Relaxed structures: Ti2TaRh

In Ti2TaRh, every Ti atom was replaced by Zr or Nb. Each began in the structure of Ti2TaRh, and the atoms and the lattice relaxed within its symmetry.

Ti2TaRh (P4/mmm), relaxed in PBEsol (our DFT code):
{"group": "P4/mmm", "cell": {"a": 3.085, "c": 6.56}, "sites": [["Rh", "1d", 0.5, 0.5, 0.5], ["Ta", "1c", 0.5, 0.5, 0], ["Ti", "2g", 0, 0, 0.2646]]}

Ti2TaRh (P4/mmm), relaxed in rev-vdW-DF2 (VASP):
{"group": "P4/mmm", "cell": {"a": 3.101, "c": 6.6}, "sites": [["Rh", "1d", 0.5, 0.5, 0.5], ["Ta", "1c", 0.5, 0.5, 0], ["Ti", "2g", 0, 0, 0.2645]]}

Ti2TaRh (P4/mmm), relaxed in MS1 (VASP):
{"group": "P4/mmm", "cell": {"a": 3.093, "c": 6.658}, "sites": [["Rh", "1d", 0.5, 0.5, 0.5], ["Ta", "1c", 0.5, 0.5, 0], ["Ti", "2g", 0, 0, 0.266]]}

Ti2TaRh (P4/mmm), relaxed in LAK (VASP):
{"group": "P4/mmm", "cell": {"a": 3.128, "c": 6.832}, "sites": [["Rh", "1d", 0.5, 0.5, 0.5], ["Ta", "1c", 0.5, 0.5, 0], ["Ti", "2g", 0, 0, 0.2683]]}

Ti2TaRh (P4/mmm), relaxed in HSE06 (our DFT code):
{"group": "P4/mmm", "cell": {"a": 3.07, "c": 6.77}, "sites": [["Rh", "1d", 0.5, 0.5, 0.5], ["Ta", "1c", 0.5, 0.5, 0], ["Ti", "2g", 0, 0, 0.2678]]}

Zr2TaRh (P4/mmm), relaxed in rev-vdW-DF2 (VASP):
{"group": "P4/mmm", "cell": {"a": 3.295, "c": 6.904}, "sites": [["Rh", "1d", 0.5, 0.5, 0.5], ["Ta", "1c", 0.5, 0.5, 0], ["Zr", "2g", 0, 0, 0.2641]]}

Zr2TaRh (P4/mmm), relaxed in MS1 (VASP):
{"group": "P4/mmm", "cell": {"a": 3.292, "c": 6.919}, "sites": [["Rh", "1d", 0.5, 0.5, 0.5], ["Ta", "1c", 0.5, 0.5, 0], ["Zr", "2g", 0, 0, 0.2636]]}

Zr2TaRh (P4/mmm), relaxed in LAK (VASP):
{"group": "P4/mmm", "cell": {"a": 3.338, "c": 7.143}, "sites": [["Rh", "1d", 0.5, 0.5, 0.5], ["Ta", "1c", 0.5, 0.5, 0], ["Zr", "2g", 0, 0, 0.2659]]}

Zr2TaRh (P4/mmm), relaxed in HSE06 (our DFT code):
{"group": "P4/mmm", "cell": {"a": 3.274, "c": 7.042}, "sites": [["Rh", "1d", 0.5, 0.5, 0.5], ["Ta", "1c", 0.5, 0.5, 0], ["Zr", "2g", 0, 0, 0.2668]]}

Nb2TaRh (P4/mmm), relaxed in PBEsol (our DFT code):
{"group": "P4/mmm", "cell": {"a": 3.237, "c": 6.335}, "sites": [["Nb", "2g", 0, 0, 0.2536], ["Rh", "1d", 0.5, 0.5, 0.5], ["Ta", "1c", 0.5, 0.5, 0]]}

Nb2TaRh (P4/mmm), relaxed in rev-vdW-DF2 (VASP):
{"group": "P4/mmm", "cell": {"a": 3.253, "c": 6.376}, "sites": [["Nb", "2g", 0, 0, 0.2534], ["Rh", "1d", 0.5, 0.5, 0.5], ["Ta", "1c", 0.5, 0.5, 0]]}

Nb2TaRh (P4/mmm), relaxed in MS1 (VASP):
{"group": "P4/mmm", "cell": {"a": 3.245, "c": 6.359}, "sites": [["Nb", "2g", 0, 0, 0.2528], ["Rh", "1d", 0.5, 0.5, 0.5], ["Ta", "1c", 0.5, 0.5, 0]]}

Nb2TaRh (P4/mmm), relaxed in LAK (VASP):
{"group": "P4/mmm", "cell": {"a": 3.294, "c": 6.541}, "sites": [["Nb", "2g", 0, 0, 0.2542], ["Rh", "1d", 0.5, 0.5, 0.5], ["Ta", "1c", 0.5, 0.5, 0]]}

Nb2TaRh (P4/mmm), relaxed in HSE06 (our DFT code):
{"group": "P4/mmm", "cell": {"a": 3.239, "c": 6.398}, "sites": [["Nb", "2g", 0, 0, 0.2533], ["Rh", "1d", 0.5, 0.5, 0.5], ["Ta", "1c", 0.5, 0.5, 0]]}

Zr2TaRh (P4/mmm), held on the lattice of Ti2TaRh, relaxed in r2SCAN (our DFT code):
{"group": "P4/mmm", "cell": {"a": 3.096, "c": 6.675}, "sites": [["Rh", "1d", 0.5, 0.5, 0.5], ["Ta", "1c", 0.5, 0.5, 0], ["Zr", "2g", 0, 0, 0.2621]]}

Zr2TaRh (P4/mmm), held on the lattice of Ti2TaRh, relaxed in PBEsol (our DFT code):
{"group": "P4/mmm", "cell": {"a": 3.085, "c": 6.56}, "sites": [["Rh", "1d", 0.5, 0.5, 0.5], ["Ta", "1c", 0.5, 0.5, 0], ["Zr", "2g", 0, 0, 0.2605]]}

Zr2TaRh (P4/mmm), held on the lattice of Ti2TaRh, relaxed in rev-vdW-DF2 (VASP):
{"group": "P4/mmm", "cell": {"a": 3.101, "c": 6.6}, "sites": [["Rh", "1d", 0.5, 0.5, 0.5], ["Ta", "1c", 0.5, 0.5, 0], ["Zr", "2g", 0, 0, 0.2608]]}

Zr2TaRh (P4/mmm), held on the lattice of Ti2TaRh, relaxed in MS1 (VASP):
{"group": "P4/mmm", "cell": {"a": 3.093, "c": 6.658}, "sites": [["Rh", "1d", 0.5, 0.5, 0.5], ["Ta", "1c", 0.5, 0.5, 0], ["Zr", "2g", 0, 0, 0.2601]]}

Zr2TaRh (P4/mmm), held on the lattice of Ti2TaRh, relaxed in LAK (VASP):
{"group": "P4/mmm", "cell": {"a": 3.128, "c": 6.832}, "sites": [["Rh", "1d", 0.5, 0.5, 0.5], ["Ta", "1c", 0.5, 0.5, 0], ["Zr", "2g", 0, 0, 0.2642]]}

Zr2TaRh (P4/mmm), held on the lattice of Ti2TaRh, relaxed in HSE06 (our DFT code):
{"group": "P4/mmm", "cell": {"a": 3.07, "c": 6.77}, "sites": [["Rh", "1d", 0.5, 0.5, 0.5], ["Ta", "1c", 0.5, 0.5, 0], ["Zr", "2g", 0, 0, 0.2639]]}
